Relaxed structures: CdSe

In CdSe, one Cd atom in 16 was replaced by Au, Hg or Bi. All runs used one cell of 32 atoms, in which the atoms and the lattice relaxed.

Au substituting for Cd in CdSe (F-43m), 1 in 16, relaxed in r2SCAN:
{"group": "I-43m", "cell": {"a": 12.237}, "sites": [["Au", "2a", 0, 0, 0], ["Cd", "6b", 0, 0, 0.5], ["Cd", "24g", 0.0011, 0.2487, 0.7513], ["Se", "8c", 0.1223, 0.1223, 0.8777], ["Se", "24g", 0.1252, 0.1252, 0.3747]]}

Au substituting for Cd in CdSe (F-43m), 1 in 16, relaxed in PBEsol:
{"group": "I-43m", "cell": {"a": 12.132}, "sites": [["Au", "2a", 0, 0, 0], ["Cd", "6b", 0, 0, 0.5], ["Cd", "24g", 0.0016, 0.2487, 0.7513], ["Se", "8c", 0.1218, 0.1218, 0.8782], ["Se", "24g", 0.1251, 0.1251, 0.3744]]}

Hg substituting for Cd in CdSe (F-43m), 1 in 16, relaxed in r2SCAN:
{"group": "I-43m", "cell": {"a": 12.274}, "sites": [["Cd", "6b", 0, 0, 0.5], ["Cd", "24g", 0.0003, 0.2502, 0.2502], ["Hg", "2a", 0, 0, 0], ["Se", "8c", 0.126, 0.126, 0.874], ["Se", "24g", 0.1249, 0.375, 0.625]]}

Hg substituting for Cd in CdSe (F-43m), 1 in 16, relaxed in PBEsol:
{"group": "I-43m", "cell": {"a": 12.17}, "sites": [["Cd", "6b", 0, 0, 0.5], ["Cd", "24g", 0.0002, 0.2502, 0.2502], ["Hg", "2a", 0, 0, 0], ["Se", "8c", 0.1259, 0.1259, 0.8741], ["Se", "24g", 0.1249, 0.1249, 0.375]]}

Bi substituting for Cd in CdSe (F-43m), 1 in 16, relaxed in r2SCAN:
{"group": "I-43m", "cell": {"a": 12.379}, "sites": [["Bi", "2a", 0, 0, 0], ["Cd", "6b", 0, 0, 0.5], ["Cd", "24g", 0.0027, 0.254, 0.254], ["Se", "8c", 0.1328, 0.1328, 0.8672], ["Se", "24g", 0.124, 0.124, 0.3747]]}

Bi substituting for Cd in CdSe (F-43m), 1 in 16, relaxed in PBEsol:
{"group": "I-43m", "cell": {"a": 12.273}, "sites": [["Bi", "2a", 0, 0, 0], ["Cd", "6b", 0, 0, 0.5], ["Cd", "24g", 0.0028, 0.2539, 0.2539], ["Se", "8c", 0.1333, 0.1333, 0.8667], ["Se", "24g", 0.1241, 0.1241, 0.3749]]}
